Relaxed structures: HfZrN2

In HfZrN2, one N atom in 16 (next to 5 Hf and 1 Zr) was replaced by C, O or Cl. All runs used one cell of 32 atoms, in which the atoms and the lattice relaxed.

HfZrN2 (P4/nmm), relaxed in PBEsol (Quantum ESPRESSO):
{"group": "P4/nmm", "origin": 2, "cell": {"a": 3.198, "c": 9.059}, "sites": [["Hf", "2c", 0.25, 0.25, 0.3738], ["N", "2c", 0.25, 0.25, 0.1281], ["N", "2c", 0.25, 0.25, 0.6222], ["Zr", "2c", 0.25, 0.25, 0.8764]]}

C substituting for N (next to 5 Hf and 1 Zr) in HfZrN2 (P4/nmm), 1 in 16, relaxed in PBEsol (Quantum ESPRESSO):
{"group": "I4mm", "cell": {"a": 6.405, "c": 18.156}, "sites": [["C", "2a", 0, 0, 0.3115], ["Hf", "2a", 0, 0, 0.188], ["Hf", "2a", 0, 0, 0.6878], ["Hf", "4b", 0, 0.5, 0.1868], ["Hf", "8c", 0.2481, 0.2481, 0.3129], ["N", "2a", 0, 0, 0.0633], ["N", "2a", 0, 0, 0.565], ["N", "2a", 0, 0, 0.8109], ["N", "4b", 0, 0.5, 0.0641], ["N", "4b", 0, 0.5, 0.3111], ["N", "8c", 0.249, 0.249, 0.6886], ["N", "8c", 0.2493, 0.2493, 0.9361], ["Zr", "2a", 0, 0, 0.4371], ["Zr", "2a", 0, 0, 0.9374], ["Zr", "4b", 0, 0.5, 0.4384], ["Zr", "8c", 0.2498, 0.2498, 0.0619]]}

O substituting for N (next to 5 Hf and 1 Zr) in HfZrN2 (P4/nmm), 1 in 16, relaxed in PBEsol (Quantum ESPRESSO):
{"group": "I4mm", "cell": {"a": 6.403, "c": 18.107}, "sites": [["Hf", "2a", 0, 0, 0.1832], ["Hf", "2a", 0, 0, 0.6859], ["Hf", "4b", 0, 0.5, 0.1873], ["Hf", "8c", 0.2414, 0.2414, 0.8132], ["N", "2a", 0, 0, 0.0645], ["N", "2a", 0, 0, 0.5633], ["N", "2a", 0, 0, 0.8113], ["N", "4b", 0, 0.5, 0.0641], ["N", "4b", 0, 0.5, 0.3112], ["N", "8c", 0.2481, 0.2481, 0.1893], ["N", "8c", 0.2484, 0.2484, 0.4357], ["O", "2a", 0, 0, 0.3106], ["Zr", "2a", 0, 0, 0.4421], ["Zr", "2a", 0, 0, 0.9389], ["Zr", "4b", 0, 0.5, 0.4377], ["Zr", "8c", 0.2496, 0.2496, 0.5618]]}

Cl substituting for N (next to 5 Hf and 1 Zr) in HfZrN2 (P4/nmm), 1 in 16, relaxed in PBEsol (Quantum ESPRESSO):
{"group": "I4mm", "cell": {"a": 6.465, "c": 18.269}, "sites": [["Cl", "2a", 0, 0, 0.3118], ["Hf", "2a", 0, 0, 0.1745], ["Hf", "2a", 0, 0, 0.6855], ["Hf", "4b", 0, 0.5, 0.1874], ["Hf", "8c", 0.2292, 0.2292, 0.8133], ["N", "2a", 0, 0, 0.0603], ["N", "2a", 0, 0, 0.567], ["N", "2a", 0, 0, 0.8111], ["N", "4b", 0, 0.5, 0.0642], ["N", "4b", 0, 0.5, 0.3112], ["N", "8c", 0.248, 0.248, 0.1889], ["N", "8c", 0.2484, 0.2484, 0.4358], ["Zr", "2a", 0, 0, 0.4504], ["Zr", "2a", 0, 0, 0.9391], ["Zr", "4b", 0, 0.5, 0.4377], ["Zr", "8c", 0.2495, 0.2495, 0.5618]]}
